Crystal record: Ag2HfBr5I (I4mm)

Ag2HfBr5I was built from Tl2HfBr5I (I4mm) by replacing Tl by Ag.

r2SCAN+rVV10: meta-GGA DFT (VASP), gave the structure
HSE06: hybrid DFT (VASP), at the r2SCAN+rVV10 geometry

Computing times, on virtual CPUs of a shared Intel Xeon server
Method | k-points | One run
r2SCAN+rVV10 (VASP) | 5×5×5 | not given
SCAN (GPAW) | 5×5×5 | 11 min on 8 CPUs
TASK (GPAW) | 5×5×5 | 13 min on 4 CPUs
M11 (VASP) | 3×3×3 | not given
HSE06 (VASP) | 3×3×3 | not given
One run is the wall time to compute the 9-atom cell from scratch, at fixed geometry with those k-points, plus any analysis of its bands, orbitals and charges, which differs between methods.

An atom moved by 1.3 Å as the cell relaxed, so its bonds may not be those that it was built with. A machine-learned potential finds that this structure, once disturbed, distorts and gains at least 89 meV per atom. Spin-orbit coupling is left out of the properties listed below, though the crystal holds I. The formation energy's elemental references include the Br2 molecule and the I2 molecule. Optical values are for the mean permittivity over polarisations, from direct transitions, broadened by 0.1 eV or more, and lack excitons, local fields and phonons. They have a k-mesh of their own (8×8×8), which can leave them a few per cent off. For HSE06 they come from the transitions of r2SCAN+rVV10, all moved by the difference between the direct gaps, which can jump by a few tenths of an eV where that gap changes its k-point or its bands. The onset of absorption is not the band gap. In tests on known crystals, it was typically 23% too low in PBEsol and 8% too low in r2SCAN, but 9% too high with the hybrid HSE06.

Property | Method and value
Band gap (eV) | r2SCAN+rVV10 gives 1.97, HSE06 gives 2.87
Formation energy (eV/atom) | r2SCAN+rVV10 gives −1.064
Volume per atom (Å³) | r2SCAN+rVV10 gives 35.11
Onset of strong absorption (10 per μm), in eV | r2SCAN+rVV10 gives 2.98, HSE06 gives 3.75

In r2SCAN+rVV10 the gap is direct; the valence edge is mainly Br p and Ag d; the conduction edge is mainly Ag s. M11 typically makes a semiconductor's gap 4.2 eV too wide. The hybrid M11 in the program VASP disagrees on the band gap, giving 7.44 eV.

The crystal is tetragonal (I4mm). Its primitive cell in JSON:
{"lattice_angstrom": [[-3.7363, 3.7363, 5.6585], [3.7363, -3.7363, 5.6585], [3.7363, 3.7363, -5.6585]], "species": ["Br", "Br", "Br", "Br", "Br", "I", "Hf", "Ag", "Ag"], "fractional": [[0.9283, 0.9283, 0.0], [0.4061, 0.4061, 0.4991], [0.4061, 0.9069, 0.0], [0.9069, 0.9069, 0.5009], [0.9069, 0.4061, 0.0], [0.4007, 0.4007, 0.0], [0.1528, 0.1528, 0.0], [0.5773, 0.0773, 0.5], [0.0773, 0.5773, 0.5]]}